Cd2HgZnTe3S (Pmm2)

This crystal was built from Cd2HgZnSe4 (Pmm2; itself made from CdHgSe2 by substitution) by replacing 25% of the Se by S in an ordered pattern, then replacing Se by Te.

The geometry is from HSE06 (our DFT code, 420 eV cutoff) under symmetry constraints. Values from r2SCAN (our DFT code) and r2SCAN+D3(BJ)+SOC (our DFT code) follow a separate relaxation.

Computing times, on virtual CPUs of a shared AMD EPYC server
Method | k-points | One run
HSE06 (our DFT code) | 5×3×4 | 1.7 min on 2 CPUs
r2SCAN (our DFT code) | 6×3×4 | 70 s on 1 CPU
r2SCAN+D3(BJ)+SOC (our DFT code) | 6×3×4 | 2.5 min on 2 CPUs
DD-r2SCANH (our DFT code) | 3×2×2 | 1.7 min on 1 CPU
One run is the wall time to compute the 8-atom cell from scratch, at fixed geometry with those k-points, plus any analysis of its bands, orbitals and charges, which differs between methods. One run of DD-r2SCANH (our DFT code) leaves out the run for its permittivity. Semilocal runs correct the energies, forces and stresses of HSE06 (our DFT code) for a coarse k-mesh, and a single run's time leaves them out.

The formation energy's elemental references include the S8 molecule.

The crystal is orthorhombic (Pmm2). Its primitive cell in extended XYZ format, in Å:
8
Lattice="4.4107 0 0 0 8.9712 0 0 0 6.2498" pbc="T T T"
Zn 0 0 6.03
S 2.205 0 4.851
Te 0 2.045 1.48
Te 2.205 4.486 4.599
Te 0 6.926 1.48
Cd 2.205 1.997 3.232
Cd 2.205 6.974 3.232
Hg 0 4.486 0.095

Band gap (eV): HSE06 gives 0.85, r2SCAN gives 0.46, r2SCAN+D3(BJ)+SOC gives 0.41
Formation energy (eV/atom): HSE06 gives −0.536, r2SCAN gives −0.500, r2SCAN+D3(BJ)+SOC gives −0.487
Volume per atom (Å³): HSE06 gives 30.91, r2SCAN gives 30.75, r2SCAN+D3(BJ)+SOC gives 30.10
Harmonic-mean electron mass (m_e): r2SCAN gives 0.073, r2SCAN+D3(BJ)+SOC gives 0.068
Harmonic-mean hole mass (m_e): r2SCAN gives 0.46, r2SCAN+D3(BJ)+SOC gives 0.13

All-electron PBEsol in the program FLEUR disagrees on the band gap, giving 0.00 eV. Local-orbital LDA in the program GPAW disagrees on the band gap, giving 0.00 eV.

At 0 K, HSE06 finds no imaginary vibration at the zone centre.